SrAuZn2Ga (Imm2)

SrAuZn2Ga was modelled from SrCuZn2Ga (Imm2) by replacing Cu by Au.

r2SCAN: meta-GGA DFT (our DFT code), gave the structure
HSE06: hybrid DFT (our DFT code), relaxed for itself

Computing times, on virtual CPUs of a shared AMD EPYC server
Method | k-points | One run
r2SCAN (our DFT code) | 9×9×9 | 81 s on 1 CPU
r2SCAN (VASP) | 9×9×9 | not given
r2SCAN+SOC (our DFT code) | 9×9×9 | 3 min on 2 CPUs
OFR2 (VASP) | 9×9×9 | not given
HSE06 (our DFT code) | 7×7×7 | 84 s on 4 CPUs
HSE12+SOC (our DFT code) | 7×7×7 | 2.4 min on 16 CPUs
One run is the wall time to compute the 5-atom cell from scratch, at fixed geometry with those k-points, plus any analysis of its bands, orbitals and charges, which differs between methods.

The plasma energy is the unscreened one, from the bands' slopes on the Fermi surface, which was sampled on a fine grid of its own, and not on the k-mesh. It is not the plasmon's energy, which is shifted by transitions between bands. Among metals that have been measured, Drude fits to optical data mostly come within 10% of such values for simple and noble metals. They are up to about 40% lower for transition metals and their compounds, and lower still for strongly correlated ones. The mean over directions is a root mean square. Spin-orbit coupling can matter with Au: in tests on metals with 5d elements, it lowered the plasma energy by 5% typically and 17% at most. The product ρλ of resistivity and mean free path follows from the Fermi surface alone, which was sampled on a fine grid of its own, and not on the k-mesh. It assumes one mean free path λ for all electrons, and gives neither ρ nor λ by itself. The smaller it is, the less resistivity a thin film's or wire's surfaces add. As a guide to real films it is rough: among metals that have been measured, fits to resistivity against thickness match it for some, and are larger for most, at times tenfold. The mean over directions is a harmonic one. Spin-orbit coupling can matter with Au: in tests on W and Pt, it raised ρλ by 10 to 25%. HSE06 tends to make a metal's bands too wide and its moments too large, so a GGA is often nearer to measurement.

data_SrAuZn2Ga
_symmetry_space_group_name_H-M 'Imm2'
_symmetry_Int_Tables_number 44
_cell_length_a 4.373
_cell_length_b 4.387
_cell_length_c 10.811
_cell_angle_alpha 90
_cell_angle_beta 90
_cell_angle_gamma 90
loop_
_atom_site_label
_atom_site_fract_x
_atom_site_fract_y
_atom_site_fract_z
Au1 0 0 0.3828
Zn1 0 0 0.6236
Zn2 0.5 0 0.2464
Ga1 0 0.5 0.2478
Sr1 0 0 0.9999

Formation energy (eV/atom): r2SCAN gives −0.463, HSE06 gives −0.411
Volume per atom (Å³): r2SCAN gives 20.74, HSE06 gives 21.35
Drude plasma energy (mean over directions), in eV: r2SCAN gives 5.57
Resistivity times mean free path, ρλ (mean over directions), in 10⁻¹⁶ Ω m²: r2SCAN gives 12.7

It has no band gap in r2SCAN. It has none in HSE06 or HSE12+SOC either.

At 0 K, HSE06 finds no imaginary vibration at the zone centre.